Relaxed structures: XeF2

In XeF2, every F atom was replaced by H, Cl or Br. Each began in the structure of XeF2, and the atoms and the lattice relaxed within its symmetry.

XeCl2 (I4/mmm), unstable to distortion according to a learned potential, relaxed in rVV10 (Quantum ESPRESSO) (doubtful: two programs disagree under rVV10):
{"group": "I4/mmm", "cell": {"a": 5.251, "c": 8.594}, "sites": [["Cl", "4e", 0, 0, 0.3799], ["Xe", "2a", 0, 0, 0]]}

XeCl2 (I4/mmm), unstable to distortion according to a learned potential, relaxed in r2SCAN+D3(BJ) (our DFT code) (doubtful: two programs disagree under rVV10):
{"group": "I4/mmm", "cell": {"a": 5.441, "c": 8.804}, "sites": [["Cl", "4e", 0, 0, 0.386], ["Xe", "2a", 0, 0, 0]]}

XeCl2 (I4/mmm), unstable to distortion according to a learned potential, relaxed in LDA (VASP):
{"group": "I4/mmm", "cell": {"a": 5.081, "c": 8.216}, "sites": [["Cl", "4e", 0, 0, 0.377], ["Xe", "2a", 0, 0, 0]]}

XeCl2 (I4/mmm), unstable to distortion according to a learned potential, relaxed in r2SCAN+D4 (our DFT code):
{"group": "I4/mmm", "cell": {"a": 5.467, "c": 8.832}, "sites": [["Cl", "4e", 0, 0, 0.3864], ["Xe", "2a", 0, 0, 0]]}

XeBr2 (I4/mmm), unstable to distortion according to a learned potential, relaxed in rVV10 (Quantum ESPRESSO):
{"group": "I4/mmm", "cell": {"a": 5.361, "c": 9.055}, "sites": [["Br", "4e", 0, 0, 0.3687], ["Xe", "2a", 0, 0, 0]]}

XeBr2 (I4/mmm), unstable to distortion according to a learned potential, relaxed in r2SCAN+D3(BJ) (our DFT code):
{"group": "I4/mmm", "cell": {"a": 5.541, "c": 9.176}, "sites": [["Br", "4e", 0, 0, 0.374], ["Xe", "2a", 0, 0, 0]]}

XeBr2 (I4/mmm), unstable to distortion according to a learned potential, relaxed in LDA (VASP):
{"group": "I4/mmm", "cell": {"a": 5.205, "c": 8.641}, "sites": [["Br", "4e", 0, 0, 0.3651], ["Xe", "2a", 0, 0, 0]]}

XeBr2 (I4/mmm), unstable to distortion according to a learned potential, relaxed in r2SCAN+D4 (our DFT code):
{"group": "I4/mmm", "cell": {"a": 5.576, "c": 9.203}, "sites": [["Br", "4e", 0, 0, 0.3744], ["Xe", "2a", 0, 0, 0]]}
